Relaxed structures: LaPd2Al2

Biaxial strain was applied to LaPd2Al2 in the (001) plane. Positive strain is tensile. The atoms and the rest of the lattice relaxed, so that the only stress is the imposed one.

LaPd2Al2 (P4/nmm), relaxed in PBEsol (our DFT code):
{"group": "P4/nmm", "origin": 2, "cell": {"a": 4.392, "c": 9.976}, "sites": [["Al", "2b", 0.25, 0.75, 0.5], ["Al", "2c", 0.25, 0.25, 0.8773], ["La", "2c", 0.25, 0.25, 0.2464], ["Pd", "2a", 0.25, 0.75, 0], ["Pd", "2c", 0.25, 0.25, 0.6284]]}

LaPd2Al2 (P4/nmm), relaxed in optPBE-vdW (VASP):
{"group": "P4/nmm", "origin": 2, "cell": {"a": 4.472, "c": 10.066}, "sites": [["Al", "2b", 0.25, 0.75, 0.5], ["Al", "2c", 0.25, 0.25, 0.8784], ["La", "2c", 0.25, 0.25, 0.2462], ["Pd", "2a", 0.25, 0.75, 0], ["Pd", "2c", 0.25, 0.25, 0.6284]]}

LaPd2Al2 (P4/nmm), relaxed in optB88-vdW (VASP):
{"group": "P4/nmm", "origin": 2, "cell": {"a": 4.456, "c": 10.013}, "sites": [["Al", "2b", 0.25, 0.75, 0.5], ["Al", "2c", 0.25, 0.25, 0.8784], ["La", "2c", 0.25, 0.25, 0.2459], ["Pd", "2a", 0.25, 0.75, 0], ["Pd", "2c", 0.25, 0.25, 0.6282]]}

LaPd2Al2 (P4/nmm), relaxed in HSE06 (our DFT code):
{"group": "P4/nmm", "origin": 2, "cell": {"a": 4.486, "c": 9.805}, "sites": [["Al", "2b", 0.25, 0.75, 0.5], ["Al", "2c", 0.25, 0.25, 0.8807], ["La", "2c", 0.25, 0.25, 0.2448], ["Pd", "2a", 0.25, 0.75, 0], ["Pd", "2c", 0.25, 0.25, 0.6268]]}

LaPd2Al2 (P4/nmm), +0.5% biaxial strain in the (001) plane, relaxed in PBEsol (our DFT code):
{"group": "P4/nmm", "origin": 2, "cell": {"a": 4.41, "c": 9.915}, "sites": [["Al", "2b", 0.25, 0.75, 0.5], ["Al", "2c", 0.25, 0.25, 0.8777], ["La", "2c", 0.25, 0.25, 0.2458], ["Pd", "2a", 0.25, 0.75, 0], ["Pd", "2c", 0.25, 0.25, 0.6277]]}

LaPd2Al2 (P4/nmm), +0.5% biaxial strain in the (001) plane, relaxed in optPBE-vdW (VASP):
{"group": "P4/nmm", "origin": 2, "cell": {"a": 4.495, "c": 9.993}, "sites": [["Al", "2b", 0.25, 0.75, 0.5], ["Al", "2c", 0.25, 0.25, 0.879], ["La", "2c", 0.25, 0.25, 0.2455], ["Pd", "2a", 0.25, 0.75, 0], ["Pd", "2c", 0.25, 0.25, 0.6277]]}

LaPd2Al2 (P4/nmm), +0.5% biaxial strain in the (001) plane, relaxed in HSE06 (our DFT code):
{"group": "P4/nmm", "origin": 2, "cell": {"a": 4.508, "c": 9.752}, "sites": [["Al", "2b", 0.25, 0.75, 0.5], ["Al", "2c", 0.25, 0.25, 0.8809], ["La", "2c", 0.25, 0.25, 0.2443], ["Pd", "2a", 0.25, 0.75, 0], ["Pd", "2c", 0.25, 0.25, 0.626]]}

LaPd2Al2 (P4/nmm), +1% biaxial strain in the (001) plane, relaxed in PBEsol (our DFT code):
{"group": "P4/nmm", "origin": 2, "cell": {"a": 4.432, "c": 9.847}, "sites": [["Al", "2b", 0.25, 0.75, 0.5], ["Al", "2c", 0.25, 0.25, 0.8782], ["La", "2c", 0.25, 0.25, 0.2451], ["Pd", "2a", 0.25, 0.75, 0], ["Pd", "2c", 0.25, 0.25, 0.627]]}

LaPd2Al2 (P4/nmm), +1% biaxial strain in the (001) plane, relaxed in optPBE-vdW (VASP):
{"group": "P4/nmm", "origin": 2, "cell": {"a": 4.517, "c": 9.926}, "sites": [["Al", "2b", 0.25, 0.75, 0.5], ["Al", "2c", 0.25, 0.25, 0.8795], ["La", "2c", 0.25, 0.25, 0.245], ["Pd", "2a", 0.25, 0.75, 0], ["Pd", "2c", 0.25, 0.25, 0.6269]]}

LaPd2Al2 (P4/nmm), +1% biaxial strain in the (001) plane, relaxed in HSE06 (our DFT code):
{"group": "P4/nmm", "origin": 2, "cell": {"a": 4.531, "c": 9.7}, "sites": [["Al", "2b", 0.25, 0.75, 0.5], ["Al", "2c", 0.25, 0.25, 0.881], ["La", "2c", 0.25, 0.25, 0.2439], ["Pd", "2a", 0.25, 0.75, 0], ["Pd", "2c", 0.25, 0.25, 0.6251]]}

LaPd2Al2 (P4/nmm), +1.5% biaxial strain in the (001) plane, relaxed in PBEsol (our DFT code):
{"group": "P4/nmm", "origin": 2, "cell": {"a": 4.454, "c": 9.782}, "sites": [["Al", "2b", 0.25, 0.75, 0.5], ["Al", "2c", 0.25, 0.25, 0.8787], ["La", "2c", 0.25, 0.25, 0.2445], ["Pd", "2a", 0.25, 0.75, 0], ["Pd", "2c", 0.25, 0.25, 0.6261]]}

LaPd2Al2 (P4/nmm), +1.5% biaxial strain in the (001) plane, relaxed in optPBE-vdW (VASP):
{"group": "P4/nmm", "origin": 2, "cell": {"a": 4.539, "c": 9.863}, "sites": [["Al", "2b", 0.25, 0.75, 0.5], ["Al", "2c", 0.25, 0.25, 0.8799], ["La", "2c", 0.25, 0.25, 0.2444], ["Pd", "2a", 0.25, 0.75, 0], ["Pd", "2c", 0.25, 0.25, 0.6261]]}

LaPd2Al2 (P4/nmm), +1.5% biaxial strain in the (001) plane, relaxed in optB88-vdW (VASP):
{"group": "P4/nmm", "origin": 2, "cell": {"a": 4.522, "c": 9.816}, "sites": [["Al", "2b", 0.25, 0.75, 0.5], ["Al", "2c", 0.25, 0.25, 0.8797], ["La", "2c", 0.25, 0.25, 0.2442], ["Pd", "2a", 0.25, 0.75, 0], ["Pd", "2c", 0.25, 0.25, 0.6259]]}

LaPd2Al2 (P4/nmm), +1.5% biaxial strain in the (001) plane, relaxed in r2SCAN (our DFT code):
{"group": "P4/nmm", "origin": 2, "cell": {"a": 4.499, "c": 9.828}, "sites": [["Al", "2b", 0.25, 0.75, 0.5], ["Al", "2c", 0.25, 0.25, 0.8804], ["La", "2c", 0.25, 0.25, 0.2448], ["Pd", "2a", 0.25, 0.75, 0], ["Pd", "2c", 0.25, 0.25, 0.6267]]}

LaPd2Al2 (P4/nmm), +1.5% biaxial strain in the (001) plane, relaxed in HSE06 (our DFT code):
{"group": "P4/nmm", "origin": 2, "cell": {"a": 4.553, "c": 9.646}, "sites": [["Al", "2b", 0.25, 0.75, 0.5], ["Al", "2c", 0.25, 0.25, 0.881], ["La", "2c", 0.25, 0.25, 0.2434], ["Pd", "2a", 0.25, 0.75, 0], ["Pd", "2c", 0.25, 0.25, 0.6241]]}

LaPd2Al2 (P4/nmm), +1.5% biaxial strain in the (001) plane, other dimensions held, relaxed in PBEsol (our DFT code):
{"group": "P4/nmm", "origin": 2, "cell": {"a": 4.454, "c": 9.99}, "sites": [["Al", "2b", 0.25, 0.75, 0.5], ["Al", "2c", 0.25, 0.25, 0.8787], ["La", "2c", 0.25, 0.25, 0.2451], ["Pd", "2a", 0.25, 0.75, 0], ["Pd", "2c", 0.25, 0.25, 0.6275]]}

LaPd2Al2 (P4/nmm), +1.5% biaxial strain in the (001) plane, other dimensions held, relaxed in optPBE-vdW (VASP):
{"group": "P4/nmm", "origin": 2, "cell": {"a": 4.539, "c": 10.065}, "sites": [["Al", "2b", 0.25, 0.75, 0.5], ["Al", "2c", 0.25, 0.25, 0.88], ["La", "2c", 0.25, 0.25, 0.2449], ["Pd", "2a", 0.25, 0.75, 0], ["Pd", "2c", 0.25, 0.25, 0.6274]]}

LaPd2Al2 (P4/nmm), +1.5% biaxial strain in the (001) plane, other dimensions held, relaxed in HSE06 (our DFT code):
{"group": "P4/nmm", "origin": 2, "cell": {"a": 4.553, "c": 9.804}, "sites": [["Al", "2b", 0.25, 0.75, 0.5], ["Al", "2c", 0.25, 0.25, 0.8816], ["La", "2c", 0.25, 0.25, 0.2436], ["Pd", "2a", 0.25, 0.75, 0], ["Pd", "2c", 0.25, 0.25, 0.6255]]}
